Relaxed structures: TiN

In TiN, every N atom was replaced by C, P or As. Each began in the structure of TiN, and the atoms and the lattice relaxed within its symmetry.

TiN (P-6m2), spin-polarized, relaxed in LAK (VASP):
{"group": "P-6m2", "cell": {"a": 2.915, "c": 2.744}, "sites": [["N", "1b", 0, 0, 0.5], ["Ti", "1e", "2/3", "1/3", 0]]}

TiN (P-6m2), spin-polarized, relaxed in HISS (our DFT code):
{"group": "P-6m2", "cell": {"a": 2.862, "c": 2.698}, "sites": [["N", "1b", 0, 0, 0.5], ["Ti", "1e", "2/3", "1/3", 0]]}

TiC (P-6m2), unstable to distortion according to a learned potential, relaxed in LAK (VASP):
{"group": "P-6m2", "cell": {"a": 3.062, "c": 2.712}, "sites": [["C", "1b", 0, 0, 0.5], ["Ti", "1e", "2/3", "1/3", 0]]}

TiP (P-6m2), spin-polarized, relaxed in r2SCAN (our DFT code):
{"group": "P-6m2", "cell": {"a": 3.369, "c": 3.221}, "sites": [["P", "1b", 0, 0, 0.5], ["Ti", "1e", "2/3", "1/3", 0]]}

TiP (P-6m2), spin-polarized, relaxed in LAK (VASP):
{"group": "P-6m2", "cell": {"a": 3.404, "c": 3.235}, "sites": [["P", "1b", 0, 0, 0.5], ["Ti", "1e", "2/3", "1/3", 0]]}

TiP (P-6m2), spin-polarized, relaxed in HSE06 (our DFT code):
{"group": "P-6m2", "cell": {"a": 3.343, "c": 3.214}, "sites": [["P", "1b", 0, 0, 0.5], ["Ti", "1e", "2/3", "1/3", 0]]}

TiP (P-6m2), spin-polarized, relaxed in HISS (our DFT code):
{"group": "P-6m2", "cell": {"a": 3.336, "c": 3.204}, "sites": [["P", "1b", 0, 0, 0.5], ["Ti", "1e", "2/3", "1/3", 0]]}

TiAs (P-6m2), spin-polarized, relaxed in r2SCAN (our DFT code):
{"group": "P-6m2", "cell": {"a": 3.485, "c": 3.343}, "sites": [["As", "1b", 0, 0, 0.5], ["Ti", "1e", "2/3", "1/3", 0]]}

TiAs (P-6m2), spin-polarized, relaxed in PBEsol (our DFT code):
{"group": "P-6m2", "cell": {"a": 3.43, "c": 3.333}, "sites": [["As", "1b", 0, 0, 0.5], ["Ti", "1e", "2/3", "1/3", 0]]}

TiAs (P-6m2), spin-polarized, relaxed in LAK (VASP):
{"group": "P-6m2", "cell": {"a": 3.526, "c": 3.364}, "sites": [["As", "1b", 0, 0, 0.5], ["Ti", "1e", "2/3", "1/3", 0]]}

TiAs (P-6m2), spin-polarized, relaxed in HSE06 (our DFT code):
{"group": "P-6m2", "cell": {"a": 3.459, "c": 3.338}, "sites": [["As", "1b", 0, 0, 0.5], ["Ti", "1e", "2/3", "1/3", 0]]}

TiAs (P-6m2), spin-polarized, relaxed in HISS (our DFT code):
{"group": "P-6m2", "cell": {"a": 3.453, "c": 3.327}, "sites": [["As", "1b", 0, 0, 0.5], ["Ti", "1e", "2/3", "1/3", 0]]}

TiC (P-6m2), held on the lattice of TiN, relaxed in r2SCAN (our DFT code):
{"group": "P-6m2", "cell": {"a": 2.887, "c": 2.708}, "sites": [["C", "1b", 0, 0, 0.5], ["Ti", "1e", "2/3", "1/3", 0]]}

TiC (P-6m2), held on the lattice of TiN, relaxed in PBEsol (our DFT code):
{"group": "P-6m2", "cell": {"a": 2.87, "c": 2.674}, "sites": [["C", "1b", 0, 0, 0.5], ["Ti", "1e", "2/3", "1/3", 0]]}

TiC (P-6m2), held on the lattice of TiN, relaxed in LAK (VASP):
{"group": "P-6m2", "cell": {"a": 2.915, "c": 2.744}, "sites": [["C", "1b", 0, 0, 0.5], ["Ti", "1e", "2/3", "1/3", 0]]}

TiC (P-6m2), held on the lattice of TiN, relaxed in HSE06 (our DFT code):
{"group": "P-6m2", "cell": {"a": 2.871, "c": 2.706}, "sites": [["C", "1b", 0, 0, 0.5], ["Ti", "1e", "2/3", "1/3", 0]]}

TiC (P-6m2), held on the lattice of TiN, relaxed in HISS (our DFT code):
{"group": "P-6m2", "cell": {"a": 2.862, "c": 2.698}, "sites": [["C", "1b", 0, 0, 0.5], ["Ti", "1e", "2/3", "1/3", 0]]}
